Relaxed structures: SrCaO2

Hydrostatic pressure was applied to SrCaO2. The atoms and the lattice relaxed at each pressure.

SrCaO2 (P4/mmm), relaxed in r2SCAN-L (VASP):
{"group": "P4/mmm", "cell": {"a": 3.535, "c": 4.992}, "sites": [["Ca", "1d", 0.5, 0.5, 0.5], ["O", "1b", 0, 0, 0.5], ["O", "1c", 0.5, 0.5, 0], ["Sr", "1a", 0, 0, 0]]}

SrCaO2 (P4/mmm), at 2 GPa, relaxed in r2SCAN (VASP):
{"group": "P4/mmm", "cell": {"a": 3.52, "c": 4.974}, "sites": [["Ca", "1d", 0.5, 0.5, 0.5], ["O", "1b", 0, 0, 0.5], ["O", "1c", 0.5, 0.5, 0], ["Sr", "1a", 0, 0, 0]]}

SrCaO2 (P4/mmm), at 2 GPa, relaxed in PBEsol (VASP):
{"group": "P4/mmm", "cell": {"a": 3.497, "c": 4.94}, "sites": [["Ca", "1d", 0.5, 0.5, 0.5], ["O", "1b", 0, 0, 0.5], ["O", "1c", 0.5, 0.5, 0], ["Sr", "1a", 0, 0, 0]]}

SrCaO2 (P4/mmm), at 2 GPa, relaxed in r2SCAN-L (VASP):
{"group": "P4/mmm", "cell": {"a": 3.513, "c": 4.961}, "sites": [["Ca", "1d", 0.5, 0.5, 0.5], ["O", "1b", 0, 0, 0.5], ["O", "1c", 0.5, 0.5, 0], ["Sr", "1a", 0, 0, 0]]}

SrCaO2 (P4/mmm), at 4 GPa, relaxed in r2SCAN (VASP):
{"group": "P4/mmm", "cell": {"a": 3.5, "c": 4.946}, "sites": [["Ca", "1d", 0.5, 0.5, 0.5], ["O", "1b", 0, 0, 0.5], ["O", "1c", 0.5, 0.5, 0], ["Sr", "1a", 0, 0, 0]]}

SrCaO2 (P4/mmm), at 4 GPa, relaxed in PBEsol (VASP):
{"group": "P4/mmm", "cell": {"a": 3.477, "c": 4.912}, "sites": [["Ca", "1d", 0.5, 0.5, 0.5], ["O", "1b", 0, 0, 0.5], ["O", "1c", 0.5, 0.5, 0], ["Sr", "1a", 0, 0, 0]]}

SrCaO2 (P4/mmm), at 4 GPa, relaxed in r2SCAN-L (VASP):
{"group": "P4/mmm", "cell": {"a": 3.492, "c": 4.933}, "sites": [["Ca", "1d", 0.5, 0.5, 0.5], ["O", "1b", 0, 0, 0.5], ["O", "1c", 0.5, 0.5, 0], ["Sr", "1a", 0, 0, 0]]}

SrCaO2 (P4/mmm), at 6 GPa, relaxed in r2SCAN (VASP):
{"group": "P4/mmm", "cell": {"a": 3.481, "c": 4.919}, "sites": [["Ca", "1d", 0.5, 0.5, 0.5], ["O", "1b", 0, 0, 0.5], ["O", "1c", 0.5, 0.5, 0], ["Sr", "1a", 0, 0, 0]]}

SrCaO2 (P4/mmm), at 6 GPa, relaxed in PBEsol (VASP):
{"group": "P4/mmm", "cell": {"a": 3.458, "c": 4.886}, "sites": [["Ca", "1d", 0.5, 0.5, 0.5], ["O", "1b", 0, 0, 0.5], ["O", "1c", 0.5, 0.5, 0], ["Sr", "1a", 0, 0, 0]]}

SrCaO2 (P4/mmm), at 6 GPa, relaxed in r2SCAN-L (VASP):
{"group": "P4/mmm", "cell": {"a": 3.474, "c": 4.907}, "sites": [["Ca", "1d", 0.5, 0.5, 0.5], ["O", "1b", 0, 0, 0.5], ["O", "1c", 0.5, 0.5, 0], ["Sr", "1a", 0, 0, 0]]}

SrCaO2 (P4/mmm), at 8 GPa, relaxed in r2SCAN (VASP):
{"group": "P4/mmm", "cell": {"a": 3.464, "c": 4.895}, "sites": [["Ca", "1d", 0.5, 0.5, 0.5], ["O", "1b", 0, 0, 0.5], ["O", "1c", 0.5, 0.5, 0], ["Sr", "1a", 0, 0, 0]]}

SrCaO2 (P4/mmm), at 8 GPa, relaxed in PBEsol (VASP):
{"group": "P4/mmm", "cell": {"a": 3.441, "c": 4.862}, "sites": [["Ca", "1d", 0.5, 0.5, 0.5], ["O", "1b", 0, 0, 0.5], ["O", "1c", 0.5, 0.5, 0], ["Sr", "1a", 0, 0, 0]]}

SrCaO2 (P4/mmm), at 8 GPa, relaxed in r2SCAN-L (VASP):
{"group": "P4/mmm", "cell": {"a": 3.456, "c": 4.883}, "sites": [["Ca", "1d", 0.5, 0.5, 0.5], ["O", "1b", 0, 0, 0.5], ["O", "1c", 0.5, 0.5, 0], ["Sr", "1a", 0, 0, 0]]}
